Relaxed structures: V2CrMn

In V2CrMn, every Mn atom was replaced by Ti, Cu or Mo. Each began in the structure of V2CrMn, and the atoms and the lattice relaxed within its symmetry.

V2CrMn (P4/mmm), relaxed in PBEsol (our DFT code):
{"group": "P4/mmm", "cell": {"a": 4.041, "c": 2.855}, "sites": [["Cr", "1a", 0, 0, 0], ["Mn", "1c", 0.5, 0.5, 0], ["V", "2e", 0, 0.5, 0.5]]}

V2CrMn (P4/mmm), relaxed in LDA (VASP):
{"group": "P4/mmm", "cell": {"a": 4.007, "c": 2.83}, "sites": [["Cr", "1a", 0, 0, 0], ["Mn", "1c", 0.5, 0.5, 0], ["V", "2e", 0, 0.5, 0.5]]}

V2CrMn (P4/mmm), relaxed in MS-B86bl (VASP):
{"group": "P4/mmm", "cell": {"a": 4.071, "c": 2.872}, "sites": [["Cr", "1a", 0, 0, 0], ["Mn", "1c", 0.5, 0.5, 0], ["V", "2e", 0, 0.5, 0.5]]}

V2CrMn (P4/mmm), relaxed in HSE06 (our DFT code):
{"group": "P4/mmm", "cell": {"a": 4.043, "c": 2.855}, "sites": [["Cr", "1a", 0, 0, 0], ["Mn", "1c", 0.5, 0.5, 0], ["V", "2e", 0, 0.5, 0.5]]}

V2CrMn (P4/mmm), relaxed in HISS (our DFT code):
{"group": "P4/mmm", "cell": {"a": 4.033, "c": 2.843}, "sites": [["Cr", "1a", 0, 0, 0], ["Mn", "1c", 0.5, 0.5, 0], ["V", "2e", 0, 0.5, 0.5]]}

V2CrTi (P4/mmm), relaxed in PBEsol (our DFT code):
{"group": "P4/mmm", "cell": {"a": 4.205, "c": 2.976}, "sites": [["Cr", "1a", 0, 0, 0], ["Ti", "1c", 0.5, 0.5, 0], ["V", "2e", 0, 0.5, 0.5]]}

V2CrTi (P4/mmm), relaxed in MS-B86bl (VASP):
{"group": "P4/mmm", "cell": {"a": 4.247, "c": 3.005}, "sites": [["Cr", "1a", 0, 0, 0], ["Ti", "1c", 0.5, 0.5, 0], ["V", "2e", 0, 0.5, 0.5]]}

V2CrTi (P4/mmm), relaxed in HSE06 (our DFT code):
{"group": "P4/mmm", "cell": {"a": 4.249, "c": 2.946}, "sites": [["Cr", "1a", 0, 0, 0], ["Ti", "1c", 0.5, 0.5, 0], ["V", "2e", 0, 0.5, 0.5]]}

V2CrTi (P4/mmm), relaxed in HISS (our DFT code):
{"group": "P4/mmm", "cell": {"a": 4.242, "c": 2.936}, "sites": [["Cr", "1a", 0, 0, 0], ["Ti", "1c", 0.5, 0.5, 0], ["V", "2e", 0, 0.5, 0.5]]}

V2CrTi (P4/mmm), relaxed in LDA (CP2K):
{"group": "P4/mmm", "cell": {"a": 4.159, "c": 2.943}, "sites": [["Cr", "1a", 0, 0, 0], ["Ti", "1c", 0.5, 0.5, 0], ["V", "2e", 0, 0.5, 0.5]]}

V2CrCu (P4/mmm), unstable to distortion according to a learned potential, relaxed in PBEsol (our DFT code):
{"group": "P4/mmm", "cell": {"a": 4.024, "c": 2.991}, "sites": [["Cr", "1a", 0, 0, 0], ["Cu", "1c", 0.5, 0.5, 0], ["V", "2e", 0, 0.5, 0.5]]}

V2CrCu (P4/mmm), unstable to distortion according to a learned potential, relaxed in MS-B86bl (VASP):
{"group": "P4/mmm", "cell": {"a": 4.054, "c": 3.006}, "sites": [["Cr", "1a", 0, 0, 0], ["Cu", "1c", 0.5, 0.5, 0], ["V", "2e", 0, 0.5, 0.5]]}

V2CrCu (P4/mmm), unstable to distortion according to a learned potential, relaxed in HSE06 (our DFT code):
{"group": "P4/mmm", "cell": {"a": 4.054, "c": 2.973}, "sites": [["Cr", "1a", 0, 0, 0], ["Cu", "1c", 0.5, 0.5, 0], ["V", "2e", 0, 0.5, 0.5]]}

V2CrCu (P4/mmm), unstable to distortion according to a learned potential, relaxed in HISS (our DFT code):
{"group": "P4/mmm", "cell": {"a": 4.039, "c": 2.965}, "sites": [["Cr", "1a", 0, 0, 0], ["Cu", "1c", 0.5, 0.5, 0], ["V", "2e", 0, 0.5, 0.5]]}

V2CrCu (P4/mmm), unstable to distortion according to a learned potential, relaxed in LDA (CP2K):
{"group": "P4/mmm", "cell": {"a": 3.993, "c": 2.959}, "sites": [["Cr", "1a", 0, 0, 0], ["Cu", "1c", 0.5, 0.5, 0], ["V", "2e", 0, 0.5, 0.5]]}

V2CrMo (P4/mmm), relaxed in PBEsol (our DFT code):
{"group": "P4/mmm", "cell": {"a": 4.185, "c": 2.973}, "sites": [["Cr", "1a", 0, 0, 0], ["Mo", "1c", 0.5, 0.5, 0], ["V", "2e", 0, 0.5, 0.5]]}

V2CrMo (P4/mmm), relaxed in LDA (VASP):
{"group": "P4/mmm", "cell": {"a": 4.152, "c": 2.951}, "sites": [["Cr", "1a", 0, 0, 0], ["Mo", "1c", 0.5, 0.5, 0], ["V", "2e", 0, 0.5, 0.5]]}

V2CrMo (P4/mmm), relaxed in MS-B86bl (VASP):
{"group": "P4/mmm", "cell": {"a": 4.217, "c": 2.993}, "sites": [["Cr", "1a", 0, 0, 0], ["Mo", "1c", 0.5, 0.5, 0], ["V", "2e", 0, 0.5, 0.5]]}

V2CrMo (P4/mmm), relaxed in HSE06 (our DFT code):
{"group": "P4/mmm", "cell": {"a": 4.183, "c": 2.983}, "sites": [["Cr", "1a", 0, 0, 0], ["Mo", "1c", 0.5, 0.5, 0], ["V", "2e", 0, 0.5, 0.5]]}

V2CrMo (P4/mmm), relaxed in HISS (our DFT code):
{"group": "P4/mmm", "cell": {"a": 4.154, "c": 3.002}, "sites": [["Cr", "1a", 0, 0, 0], ["Mo", "1c", 0.5, 0.5, 0], ["V", "2e", 0, 0.5, 0.5]]}

V2CrMo (P4/mmm), held on the lattice of V2CrMn, spin-polarized, relaxed in r2SCAN (our DFT code):
{"group": "P4/mmm", "cell": {"a": 4.066, "c": 2.872}, "sites": [["Cr", "1a", 0, 0, 0], ["Mo", "1c", 0.5, 0.5, 0], ["V", "2e", 0, 0.5, 0.5]]}

V2CrMo (P4/mmm), held on the lattice of V2CrMn, spin-polarized, relaxed in PBEsol (our DFT code):
{"group": "P4/mmm", "cell": {"a": 4.041, "c": 2.855}, "sites": [["Cr", "1a", 0, 0, 0], ["Mo", "1c", 0.5, 0.5, 0], ["V", "2e", 0, 0.5, 0.5]]}

V2CrMo (P4/mmm), held on the lattice of V2CrMn, spin-polarized, relaxed in MS-B86bl (VASP):
{"group": "P4/mmm", "cell": {"a": 4.071, "c": 2.872}, "sites": [["Cr", "1a", 0, 0, 0], ["Mo", "1c", 0.5, 0.5, 0], ["V", "2e", 0, 0.5, 0.5]]}

V2CrMo (P4/mmm), held on the lattice of V2CrMn, spin-polarized, relaxed in LDA (CP2K):
{"group": "P4/mmm", "cell": {"a": 4.003, "c": 2.828}, "sites": [["Cr", "1a", 0, 0, 0], ["Mo", "1c", 0.5, 0.5, 0], ["V", "2e", 0, 0.5, 0.5]]}
